Relaxed structures: MgNiO2

Films of MgNiO2 with (10-10) faces were cut to different thicknesses. Each has the bulk's composition, and bare surfaces. Indices refer to the conventional cell of the ordered crystal (R-3m). On the cubic axes of the simpler crystal in which Mg and Ni aren't told apart, (10-10) is of the type {211}. The in-plane lattice was held at the bulk's, and all atoms relaxed.

The (10-10) surface of MgNiO2 (R-3m), 3.5 Å film, spin-polarized, relaxed in PBE (VASP):
16
Lattice="14.4232 0 0 0 3.0115 0 0 0 15.6081" pbc="T T F"
O 1.758 0 6.721
O 8.91 0 6.754
Mg 3.023 1.506 6.803
Ni 10.306 1.506 6.802
O 5.07 1.506 7.022
O 12.257 1.506 7.028
Mg 7.134 1.506 7.292
Ni 14.322 1.506 7.262
Ni 4.909 0 8.346
Mg 12.097 0 8.316
O 6.974 0 8.58
O 14.161 0 8.586
Mg 1.785 0 8.806
Ni 8.925 0 8.806
O 3.049 1.506 8.887
O 10.321 1.506 8.854

The (10-10) surface of MgNiO2 (R-3m), 5.2 Å film, spin-polarized, relaxed in PBE (VASP):
24
Lattice="14.4232 0 0 0 3.0115 0 0 0 17.3468" pbc="T T F"
Ni 9.062 1.506 5.77
O 7.908 0 6.179
Mg 12.589 0 6.208
O 10.945 1.506 6.348
O 13.763 1.506 6.273
O 5.159 1.506 7.393
Ni 10.103 0 7.459
Mg 0.768 1.506 7.521
Mg 7.208 1.506 7.555
Ni 4.026 0 7.683
O 2.77 1.506 8.051
O 9.133 1.506 8.518
O 0.482 0 8.829
O 6.846 0 9.295
Ni 5.589 1.506 9.663
Mg 2.407 0 9.792
Mg 8.847 0 9.825
Ni 13.936 1.506 9.887
O 4.456 0 9.954
O 13.093 0 10.999
O 10.276 0 11.074
Mg 11.45 1.506 11.139
O 1.707 1.506 11.168
Ni 0.554 0 11.577
